Relaxed structures: W2Se3Te

One point defect at a time was put into W2Se3Te: Se vacancy (site 3 of 6); Se-on-Te antisite (site 1 of 2); W vacancy (site 3 of 4). The perfect cell has 36 atoms. Its lattice was held, and the atoms relaxed.

A neutral Se vacancy (site 3 of 6) in W2Se3Te (P3m1), 36-atom cell, relaxed in r2SCAN+rVV10 (VASP):
{"group": "P31m", "cell": {"a": 5.823, "c": 26.872}, "sites": [["Se", "1a", 0, 0, 0.0548], ["Se", "1a", 0, 0, 0.5698], ["Se", "2b", "1/3", "2/3", 0.0548], ["Se", "2b", "1/3", "2/3", 0.5715], ["Se", "2b", "1/3", "2/3", 0.6928], ["Se", "3c", 0, 0.6665, 0.9344], ["Se", "3c", 0, 0.6667, 0.3124], ["Se", "3c", 0, 0.6672, 0.8117], ["Te", "1a", 0, 0, 0.1858], ["Te", "2b", "1/3", "2/3", 0.1858], ["Te", "3c", 0, 0.6666, 0.4434], ["W", "1a", 0, 0, 0.3732], ["W", "1a", 0, 0, 0.8731], ["W", "2b", "1/3", "2/3", 0.3732], ["W", "2b", "1/3", "2/3", 0.8729], ["W", "3c", 0, "2/3", 0.1156], ["W", "3c", 0, 0.6781, 0.6319]]}

A neutral Se vacancy (site 3 of 6) in W2Se3Te (P3m1), 36-atom cell, relaxed in rev-vdW-DF2 (VASP):
{"group": "P31m", "cell": {"a": 5.818, "c": 26.693}, "sites": [["Se", "1a", 0, 0, 0.0541], ["Se", "1a", 0, 0, 0.568], ["Se", "2b", "1/3", "2/3", 0.0541], ["Se", "2b", "1/3", "2/3", 0.5701], ["Se", "2b", "1/3", "2/3", 0.6934], ["Se", "3c", 0, 0.6665, 0.9357], ["Se", "3c", 0, 0.6667, 0.311], ["Se", "3c", 0, 0.6672, 0.8108], ["Te", "1a", 0, 0, 0.1875], ["Te", "2b", "1/3", "2/3", 0.1875], ["Te", "3c", 0, 0.6666, 0.4444], ["W", "1a", 0, 0, 0.373], ["W", "1a", 0, 0, 0.8733], ["W", "2b", "1/3", "2/3", 0.373], ["W", "2b", "1/3", "2/3", 0.8732], ["W", "3c", 0, 0.6667, 0.116], ["W", "3c", 0, 0.6789, 0.6315]]}

A neutral Se-on-Te antisite (site 1 of 2) in W2Se3Te (P3m1), 36-atom cell, relaxed in r2SCAN+rVV10 (VASP):
{"group": "P31m", "cell": {"a": 5.823, "c": 26.872}, "sites": [["Se", "1a", 0, 0, 0.0553], ["Se", "1a", 0, 0, 0.1793], ["Se", "1a", 0, 0, 0.5693], ["Se", "1a", 0, 0, 0.692], ["Se", "2b", "1/3", "2/3", 0.0573], ["Se", "2b", "1/3", "2/3", 0.5694], ["Se", "2b", "1/3", "2/3", 0.692], ["Se", "3c", 0, 0.6665, 0.9357], ["Se", "3c", 0, 0.6667, 0.813], ["Se", "3c", 0, 0.6674, 0.3113], ["Te", "2b", "1/3", "2/3", 0.1876], ["Te", "3c", 0, 0.6664, 0.4424], ["W", "1a", 0, 0, 0.3723], ["W", "1a", 0, 0, 0.8743], ["W", "2b", "1/3", "2/3", 0.3721], ["W", "2b", "1/3", "2/3", 0.8743], ["W", "3c", 0, 0.6667, 0.6307], ["W", "3c", 0, 0.6718, 0.1176]]}

A neutral Se-on-Te antisite (site 1 of 2) in W2Se3Te (P3m1), 36-atom cell, relaxed in rev-vdW-DF2 (VASP):
{"group": "P31m", "cell": {"a": 5.818, "c": 26.693}, "sites": [["Se", "1a", 0, 0, 0.0545], ["Se", "1a", 0, 0, 0.1807], ["Se", "1a", 0, 0, 0.5679], ["Se", "1a", 0, 0, 0.6928], ["Se", "2b", "1/3", "2/3", 0.0563], ["Se", "2b", "1/3", "2/3", 0.5679], ["Se", "2b", "1/3", "2/3", 0.6928], ["Se", "3c", 0, 0.6665, 0.9369], ["Se", "3c", 0, 0.6667, 0.812], ["Se", "3c", 0, 0.6676, 0.3102], ["Te", "2b", "1/3", "2/3", 0.189], ["Te", "3c", 0, 0.6664, 0.4436], ["W", "1a", 0, 0, 0.3723], ["W", "1a", 0, 0, 0.8744], ["W", "2b", "1/3", "2/3", 0.3721], ["W", "2b", "1/3", "2/3", 0.8744], ["W", "3c", 0, 0.6667, 0.6303], ["W", "3c", 0, 0.6715, 0.1179]]}

A neutral W vacancy (site 3 of 4) in W2Se3Te (P3m1), 36-atom cell, spin-polarized, relaxed in r2SCAN+rVV10 (VASP):
{"group": "P31m", "cell": {"a": 5.823, "c": 26.872}, "sites": [["Se", "1a", 0, 0, 0.3125], ["Se", "1a", 0, 0, 0.8141], ["Se", "1a", 0, 0, 0.9365], ["Se", "2b", "1/3", "2/3", 0.3126], ["Se", "2b", "1/3", "2/3", 0.814], ["Se", "2b", "1/3", "2/3", 0.9368], ["Se", "3c", 0, 0.3289, 0.0539], ["Se", "3c", 0, 0.3333, 0.6931], ["Se", "3c", 0, 0.3333, 0.5704], ["Te", "1a", 0, 0, 0.4436], ["Te", "2b", "1/3", "2/3", 0.4437], ["Te", "3c", 0, 0.3284, 0.1834], ["W", "1a", 0, 0, 0.6318], ["W", "2b", "1/3", "2/3", 0.1091], ["W", "2b", "1/3", "2/3", 0.6318], ["W", "3c", 0, 0.3335, 0.3735], ["W", "3c", 0, 0.3339, 0.8754]]}

A neutral W vacancy (site 3 of 4) in W2Se3Te (P3m1), 36-atom cell, spin-polarized, relaxed in rev-vdW-DF2 (VASP):
{"group": "P31m", "cell": {"a": 5.818, "c": 26.693}, "sites": [["Se", "1a", 0, 0, 0.3115], ["Se", "1a", 0, 0, 0.813], ["Se", "1a", 0, 0, 0.9374], ["Se", "2b", "1/3", "2/3", 0.3115], ["Se", "2b", "1/3", "2/3", 0.8128], ["Se", "2b", "1/3", "2/3", 0.938], ["Se", "3c", 0, 0.3244, 0.053], ["Se", "3c", 0, 0.3333, 0.5691], ["Se", "3c", 0, 0.3333, 0.694], ["Te", "1a", 0, 0, 0.445], ["Te", "2b", "1/3", "2/3", 0.445], ["Te", "3c", 0, 0.3271, 0.1845], ["W", "1a", 0, 0, 0.6316], ["W", "2b", "1/3", "2/3", 0.1092], ["W", "2b", "1/3", "2/3", 0.6316], ["W", "3c", 0, 0.3336, 0.3736], ["W", "3c", 0, 0.3342, 0.8753]]}
